Crystal record: Ba2TiPbO6 (P4/mmm)

The starting structure is that of BaTiO3 (Pm-3m), with 1/2 of the Ti replaced by Pb in one ordered arrangement.

Method
Structure relaxed by PBE in a DFT program. Relaxed separately: the machine-learned potential SevenNet-0 and r2SCAN.

Computing times, on virtual CPUs of a shared Intel Xeon (Granite Rapids) server
Method | k-points | One run
PBE | 8×8×4 | 20 s on 1 CPU
r2SCAN | 8×8×4 | 37 s on 1 CPU
SevenNet-0 | n/a | under 1 s on 1 CPU
One run is the wall time to compute the 10-atom cell from scratch, at fixed geometry with those k-points, plus any analysis of its bands, orbitals and charges, which differs between methods.

A machine-learned potential finds that this structure, once disturbed, distorts and gains at least 34 meV per atom. The density of states is a broadened average over interpolated bands, and can be 20% or more from the value at the Fermi level itself. Spin-orbit coupling is left out of the properties listed below, though the crystal holds Pb.

Structure
{"space_group": "P4/mmm (No. 123)", "abc_angstrom": [4.194, 4.194, 8.339], "angles": [90, 90, 90], "sites": [["O", "2g", 0, 0, 0.2694], ["O", "2f", 0, 0.5, 0], ["O", "2e", 0, 0.5, 0.5], ["Ti", "1b", 0, 0, 0.5], ["Ba", "2h", 0.5, 0.5, 0.265], ["Pb", "1a", 0, 0, 0]]}

Properties
Property | PBE | SevenNet-0 | r2SCAN
Band gap (eV) | 0.00 | n/a | 0.42
Formation energy (eV/atom) | −2.341 | −2.400 | −2.626
Volume per atom (Å³) | 14.67 | 14.76 | 14.25
Bulk modulus (GPa) | 122 | 118 | n/a
Density of states at E_F (states/eV per atom) | 0.02 | n/a | n/a
Shear modulus (GPa) | 78 | 76 | n/a
Highest phonon at Γ (cm⁻¹) | 649 | 618 | 689

It has no band gap in PBE, and the states at the Fermi level are mainly O p.

Stability
At 0 K, PBE finds it unstable, with imaginary vibration at the zone centre (down to 318i cm⁻¹).